Relaxed structures: Ba6SSe3Te2

In Ba6SSe3Te2, every Ba atom was replaced by Ca, Sr or Pb. Each began in the structure of Ba6SSe3Te2, and the atoms and the lattice relaxed within its symmetry.

Pb6SSe3Te2 (C2/m), relaxed in r2SCAN:
{"group": "C2/m", "cell": {"a": 19.324, "b": 4.432, "c": 8.866, "beta": 103.39}, "sites": [["Pb", "4i", 0.0031, 0.5, 0.2606], ["Pb", "4i", 0.1613, 0, 0.0945], ["Pb", "4i", 0.1627, 0, 0.5709], ["S", "2c", 0, 0, 0.5], ["Se", "2a", 0, 0, 0], ["Se", "4i", 0.1695, 0.5, 0.3362], ["Te", "4i", 0.1656, 0.5, 0.8337]]}

Pb6SSe3Te2 (C2/m), relaxed in PBEsol:
{"group": "C2/m", "cell": {"a": 19.071, "b": 4.375, "c": 8.751, "beta": 103.37}, "sites": [["Pb", "4i", 0.0037, 0.5, 0.2607], ["Pb", "4i", 0.1617, 0, 0.095], ["Pb", "4i", 0.1624, 0, 0.571], ["S", "2c", 0, 0, 0.5], ["Se", "2a", 0, 0, 0], ["Se", "4i", 0.1701, 0.5, 0.3366], ["Te", "4i", 0.1658, 0.5, 0.8345]]}

Sr6SSe3Te2 (C2/m), held on the lattice of Ba6SSe3Te2, relaxed in r2SCAN:
{"group": "C2/m", "cell": {"a": 20.818, "b": 4.769, "c": 9.57, "beta": 103.28}, "sites": [["S", "2c", 0, 0, 0.5], ["Se", "2a", 0, 0, 0], ["Se", "4i", 0.1603, 0.5, 0.334], ["Sr", "4i", 0.0018, 0.5, 0.2567], ["Sr", "4i", 0.1564, 0, 0.5663], ["Sr", "4i", 0.1602, 0, 0.0924], ["Te", "4i", 0.1662, 0.5, 0.8296]]}

Sr6SSe3Te2 (C2/m), held on the lattice of Ba6SSe3Te2, relaxed in PBEsol:
{"group": "C2/m", "cell": {"a": 20.489, "b": 4.694, "c": 9.421, "beta": 103.29}, "sites": [["S", "2c", 0, 0, 0.5], ["Se", "2a", 0, 0, 0], ["Se", "4i", 0.1618, 0.5, 0.3347], ["Sr", "4i", 0.002, 0.5, 0.258], ["Sr", "4i", 0.158, 0, 0.5674], ["Sr", "4i", 0.1603, 0, 0.0925], ["Te", "4i", 0.1665, 0.5, 0.8305]]}
